Relaxed structures: Fe4Pt5

Films of Fe4Pt5 with (110) faces were cut to different thicknesses. Each has the bulk's composition, and bare surfaces. Indices refer to the conventional cell of the ordered crystal (I4/mmm). On the cubic axes of the simpler crystal in which Fe and Pt aren't told apart, (110) is of the type {100}. The in-plane lattice was held at the bulk's, and all atoms relaxed.

The (110) surface of Fe4Pt5 (I4/mmm), 5.7 Å film, spin-polarized, relaxed in r2SCAN:
9
Lattice="6.0088 -0.0871 0 -1.2622 3.7727 0 0 0 16.867" pbc="T T F"
Pt 0 0 6.479
Fe 3.573 1.195 6.601
Fe 1.174 2.49 6.601
Pt 1.818 0.608 8.434
Pt -0.631 1.886 8.434
Pt 2.929 3.077 8.434
Fe 3.573 1.195 10.266
Fe 1.174 2.49 10.266
Pt 0 0 10.388

The (110) surface of Fe4Pt5 (I4/mmm), 5.7 Å film, spin-polarized, relaxed in PBEsol:
9
Lattice="5.9928 0 0 -1.2066 3.6064 0 0 0 16.867" pbc="T T F"
Pt 0 0 6.474
Fe 3.597 1.203 6.577
Fe 1.189 2.403 6.577
Pt 1.822 0.61 8.434
Pt -0.603 1.803 8.434
Pt 2.964 2.997 8.434
Fe 3.597 1.203 10.29
Fe 1.189 2.403 10.29
Pt 0 0 10.393

The (110) surface of Fe4Pt5 (I4/mmm), 11.4 Å film, spin-polarized, relaxed in r2SCAN:
18
Lattice="6.0088 -0.0871 0 -1.2622 3.7727 0 0 0 22.5502" pbc="T T F"
Pt 0 0 6.487
Fe 3.58 1.198 6.603
Fe 1.167 2.488 6.603
Pt 1.827 0.611 8.424
Pt -0.631 1.886 8.433
Pt 2.92 3.074 8.424
Fe 3.561 1.191 10.334
Fe 1.185 2.494 10.334
Pt 0 0 10.38
Fe 1.817 0.608 12.216
Pt -0.631 1.886 12.171
Fe 2.93 3.078 12.216
Pt 0 0 14.117
Pt 3.551 1.188 14.126
Pt 1.196 2.498 14.126
Fe 1.798 0.601 15.947
Fe 2.949 3.084 15.947
Pt -0.631 1.886 16.063

The (110) surface of Fe4Pt5 (I4/mmm), 11.4 Å film, spin-polarized, relaxed in PBEsol:
18
Lattice="5.9928 0 0 -1.2066 3.6064 0 0 0 22.5502" pbc="T T F"
Pt 0 0 6.478
Fe 3.603 1.206 6.579
Fe 1.183 2.401 6.579
Pt 1.828 0.612 8.414
Pt -0.603 1.803 8.432
Pt 2.958 2.995 8.414
Pt 0 0 10.368
Fe 3.54 1.184 10.362
Fe 1.246 2.422 10.362
Fe 1.849 0.619 12.188
Pt -0.603 1.803 12.182
Fe 2.937 2.988 12.188
Pt 0 0 14.118
Pt 3.561 1.191 14.136
Pt 1.225 2.415 14.136
Fe 1.786 0.598 15.971
Fe 3 3.009 15.971
Pt -0.603 1.803 16.072

The (110) surface of Fe4Pt5 (I4/mmm), 17.0 Å film, spin-polarized, relaxed in r2SCAN:
27
Lattice="6.0088 -0.0871 0 -1.2622 3.7727 0 0 0 28.2333" pbc="T T F"
Pt 0 0 6.497
Fe 3.581 1.198 6.608
Fe 1.166 2.488 6.608
Pt 1.828 0.612 8.431
Pt -0.631 1.886 8.436
Pt 2.919 3.074 8.431
Fe 3.566 1.193 10.34
Fe 1.181 2.492 10.34
Pt 0 0 10.382
Fe 1.807 0.604 12.222
Pt -0.631 1.886 12.177
Fe 2.94 3.081 12.222
Pt 0 0 14.117
Pt 3.545 1.186 14.117
Pt 1.201 2.499 14.117
Fe 1.807 0.604 16.011
Fe 2.94 3.081 16.011
Pt -0.631 1.886 16.056
Pt 0 0 17.851
Fe 3.566 1.193 17.893
Fe 1.181 2.492 17.893
Pt 1.828 0.612 19.802
Pt -0.631 1.886 19.797
Pt 2.919 3.074 19.802
Fe 3.581 1.198 21.625
Fe 1.166 2.488 21.625
Pt 0 0 21.736

The (110) surface of Fe4Pt5 (I4/mmm), 17.0 Å film, spin-polarized, relaxed in PBEsol:
27
Lattice="5.9928 0 0 -1.2066 3.6064 0 0 0 28.2333" pbc="T T F"
Pt 0 0 6.47
Fe 3.604 1.206 6.573
Fe 1.182 2.4 6.573
Pt 1.828 0.612 8.411
Pt -0.603 1.803 8.421
Pt 2.958 2.995 8.411
Pt 0 0 10.358
Fe 3.548 1.187 10.362
Fe 1.238 2.419 10.362
Fe 1.837 0.614 12.189
Pt -0.603 1.803 12.178
Fe 2.95 2.992 12.189
Pt 0 0 14.117
Pt 3.56 1.191 14.117
Pt 1.226 2.415 14.117
Fe 1.837 0.614 16.045
Fe 2.95 2.992 16.045
Pt -0.603 1.803 16.055
Pt 0 0 17.875
Fe 3.548 1.187 17.871
Fe 1.238 2.419 17.871
Pt 1.828 0.612 19.822
Pt -0.603 1.803 19.812
Pt 2.958 2.995 19.822
Fe 3.604 1.206 21.66
Fe 1.182 2.4 21.66
Pt 0 0 21.764

The (110) surface of Fe4Pt5 (I4/mmm), 22.7 Å film, spin-polarized, relaxed in r2SCAN:
36
Lattice="6.0088 -0.0871 0 -1.2622 3.7727 0 0 0 33.9165" pbc="T T F"
Pt 0 0 6.504
Fe 3.58 1.198 6.615
Fe 1.167 2.488 6.615
Pt 1.828 0.612 8.44
Pt -0.631 1.886 8.444
Pt 2.919 3.074 8.44
Fe 3.568 1.194 10.348
Fe 1.179 2.492 10.348
Pt 0 0 10.391
Fe 1.81 0.605 12.23
Pt -0.631 1.886 12.187
Fe 2.937 3.08 12.23
Pt 0 0 14.122
Pt 3.544 1.186 14.131
Pt 1.203 2.5 14.131
Fe 1.799 0.602 16.024
Fe 2.948 3.084 16.024
Pt -0.631 1.886 16.059
Pt 0 0 17.858
Fe 3.579 1.197 17.893
Fe 1.168 2.488 17.893
Pt 1.834 0.614 19.785
Pt -0.631 1.886 19.795
Pt 2.913 3.072 19.785
Pt 0 0 21.73
Fe 3.568 1.194 21.687
Fe 1.178 2.492 21.687
Pt -0.631 1.886 23.525
Fe 1.81 0.606 23.568
Fe 2.937 3.08 23.568
Pt 0 0 25.472
Pt 3.55 1.188 25.476
Pt 1.197 2.498 25.476
Fe 1.798 0.601 27.301
Fe 2.949 3.084 27.301
Pt -0.631 1.886 27.412

The (110) surface of Fe4Pt5 (I4/mmm), 22.7 Å film, spin-polarized, relaxed in PBEsol:
36
Lattice="5.9928 0 0 -1.2066 3.6064 0 0 0 33.9165" pbc="T T F"
Pt 0 0 6.472
Fe 3.604 1.206 6.576
Fe 1.182 2.401 6.576
Pt 1.828 0.612 8.413
Pt -0.603 1.803 8.423
Pt 2.958 2.995 8.413
Pt 0 0 10.36
Fe 3.547 1.187 10.365
Fe 1.239 2.42 10.365
Fe 1.838 0.615 12.19
Pt -0.603 1.803 12.179
Fe 2.948 2.991 12.19
Pt 0 0 14.112
Pt 3.559 1.191 14.121
Pt 1.227 2.416 14.121
Pt -0.603 1.803 16.046
Fe 1.832 0.613 16.051
Fe 2.954 2.993 16.051
Pt 0 0 17.87
Fe 3.557 1.19 17.865
Fe 1.229 2.416 17.865
Pt 1.83 0.612 19.796
Pt -0.603 1.803 19.805
Pt 2.956 2.994 19.796
Pt 0 0 21.738
Fe 3.552 1.188 21.727
Fe 1.234 2.418 21.727
Fe 1.843 0.617 23.551
Pt -0.603 1.803 23.557
Fe 2.943 2.99 23.551
Pt 0 0 25.493
Pt 3.561 1.191 25.504
Pt 1.225 2.415 25.504
Fe 1.785 0.597 27.341
Fe 3.001 3.009 27.341
Pt -0.603 1.803 27.445
